Relaxed structures: TiPtS4

Hydrostatic pressure was applied to TiPtS4. The atoms and the lattice relaxed at each pressure.

TiPtS4 (P2/m), at 1.5 GPa, relaxed in PBE+D3(BJ) (GPAW):
{"group": "P2/m", "cell": {"a": 5.297, "b": 3.47, "c": 5.74, "beta": 91.94}, "sites": [["Pt", "1f", 0, 0.5, 0.5], ["S", "2m", 0.2605, 0, 0.665], ["S", "2n", 0.2705, 0.5, 0.1685], ["Ti", "1a", 0, 0, 0]]}

TiPtS4 (P2/m), at 3 GPa, relaxed in PBE+D3(BJ) (GPAW):
{"group": "P2/m", "cell": {"a": 5.197, "b": 3.458, "c": 5.711, "beta": 92.0}, "sites": [["Pt", "1f", 0, 0.5, 0.5], ["S", "2m", 0.2657, 0, 0.6655], ["S", "2n", 0.2763, 0.5, 0.1678], ["Ti", "1a", 0, 0, 0]]}

TiPtS4 (P2/m), at 4.5 GPa, relaxed in PBE+D3(BJ) (GPAW):
{"group": "P2/m", "cell": {"a": 5.133, "b": 3.445, "c": 5.678, "beta": 92.08}, "sites": [["Pt", "1f", 0, 0.5, 0.5], ["S", "2m", 0.2695, 0, 0.666], ["S", "2n", 0.2805, 0.5, 0.1673], ["Ti", "1a", 0, 0, 0]]}
